Relaxed structures: BaMn2Sn2

Shear strain was applied to BaMn2Sn2 between [100] and [001]. The strain is the decrease of the right angle between them, in hundredths of a radian. Only the atoms relaxed in the strained cells.

BaMn2Sn2 (I4/mmm), spin-polarized, relaxed in r2SCAN (our DFT code):
{"group": "I4/mmm", "cell": {"a": 4.752, "c": 11.771}, "sites": [["Ba", "2a", 0, 0, 0], ["Mn", "4d", 0, 0.5, 0.25], ["Sn", "4e", 0, 0, 0.3736]]}

BaMn2Sn2 (I4/mmm), spin-polarized, relaxed in r2SCAN-L (VASP):
{"group": "I4/mmm", "cell": {"a": 4.718, "c": 11.722}, "sites": [["Ba", "2a", 0, 0, 0], ["Mn", "4d", 0, 0.5, 0.25], ["Sn", "4e", 0, 0, 0.3716]]}

BaMn2Sn2 (I4/mmm), spin-polarized, relaxed in HISS (our DFT code):
{"group": "I4/mmm", "cell": {"a": 4.814, "c": 11.958}, "sites": [["Ba", "2a", 0, 0, 0], ["Mn", "4d", 0, 0.5, 0.25], ["Sn", "4e", 0, 0, 0.3788]]}

BaMn2Sn2 (I4/mmm), +0.75% shear strain between [100] and [001], spin-polarized, relaxed in r2SCAN (our DFT code):
{"group": "C2/m", "cell": {"a": 12.662, "b": 4.752, "c": 4.752, "beta": 111.62}, "sites": [["Ba", "2c", 0, 0, 0.5], ["Mn", "4i", 0.25, 0.5, 0.7456], ["Sn", "4i", 0.1264, 0.5, 0.1241]]}

BaMn2Sn2 (I4/mmm), +0.75% shear strain between [100] and [001], spin-polarized, relaxed in PBEsol (our DFT code):
{"group": "C2/m", "cell": {"a": 12.353, "b": 4.605, "c": 4.605, "beta": 111.46}, "sites": [["Ba", "2a", 0, 0, 0], ["Mn", "4i", 0.2499, 0, 0.7655], ["Sn", "4i", 0.1305, 0.5, 0.6196]]}

BaMn2Sn2 (I4/mmm), +0.75% shear strain between [100] and [001], spin-polarized, relaxed in HISS (our DFT code):
{"group": "C2/m", "cell": {"a": 12.858, "b": 4.815, "c": 4.815, "beta": 111.56}, "sites": [["Ba", "2a", 0, 0, 0], ["Mn", "4i", 0.25, 0.5, 0.2481], ["Sn", "4i", 0.1212, 0.5, 0.6202]]}

BaMn2Sn2 (I4/mmm), +1.5% shear strain between [100] and [001], spin-polarized, relaxed in r2SCAN (our DFT code):
{"group": "C2/m", "cell": {"a": 12.629, "b": 4.752, "c": 4.753, "beta": 111.24}, "sites": [["Ba", "2a", 0, 0, 0], ["Mn", "4i", 0.25, 0, 0.7588], ["Sn", "4i", 0.1265, 0.5, 0.6216]]}

BaMn2Sn2 (I4/mmm), +1.5% shear strain between [100] and [001], spin-polarized, relaxed in PBEsol (our DFT code):
{"group": "C2/m", "cell": {"a": 12.321, "b": 4.605, "c": 4.605, "beta": 111.09}, "sites": [["Ba", "2c", 0, 0, 0.5], ["Mn", "4i", 0.2496, 0, 0.2744], ["Sn", "4i", 0.1307, 0.5, 0.114]]}

BaMn2Sn2 (I4/mmm), +1.5% shear strain between [100] and [001], spin-polarized, relaxed in HISS (our DFT code):
{"group": "C2/m", "cell": {"a": 12.825, "b": 4.815, "c": 4.815, "beta": 111.19}, "sites": [["Ba", "2a", 0, 0, 0], ["Mn", "4i", 0.25, 0, 0.754], ["Sn", "4i", 0.1212, 0.5, 0.6194]]}

BaMn2Sn2 (I4/mmm), +2.25% shear strain between [100] and [001], spin-polarized, relaxed in r2SCAN (our DFT code):
{"group": "C2/m", "cell": {"a": 12.596, "b": 4.752, "c": 4.753, "beta": 110.87}, "sites": [["Ba", "2c", 0, 0, 0.5], ["Mn", "4i", 0.2499, 0, 0.2625], ["Sn", "4i", 0.1266, 0.5, 0.1199]]}

BaMn2Sn2 (I4/mmm), +2.25% shear strain between [100] and [001], spin-polarized, relaxed in PBEsol (our DFT code):
{"group": "C2/m", "cell": {"a": 12.289, "b": 4.605, "c": 4.605, "beta": 110.71}, "sites": [["Ba", "2a", 0, 0, 0], ["Mn", "4i", 0.2494, 0, 0.7809], ["Sn", "4i", 0.131, 0.5, 0.6102]]}

BaMn2Sn2 (I4/mmm), +2.25% shear strain between [100] and [001], spin-polarized, relaxed in HSE06 (our DFT code):
{"group": "C2/m", "cell": {"a": 12.755, "b": 4.796, "c": 4.797, "beta": 110.8}, "sites": [["Ba", "2a", 0, 0, 0], ["Mn", "4i", 0.25, 0, 0.7583], ["Sn", "4i", 0.1227, 0.5, 0.618]]}

BaMn2Sn2 (I4/mmm), +2.25% shear strain between [100] and [001], spin-polarized, relaxed in HISS (our DFT code):
{"group": "C2/m", "cell": {"a": 12.791, "b": 4.815, "c": 4.815, "beta": 110.82}, "sites": [["Ba", "2a", 0, 0, 0], ["Mn", "4i", 0.25, 0, 0.7563], ["Sn", "4i", 0.1212, 0.5, 0.6178]]}
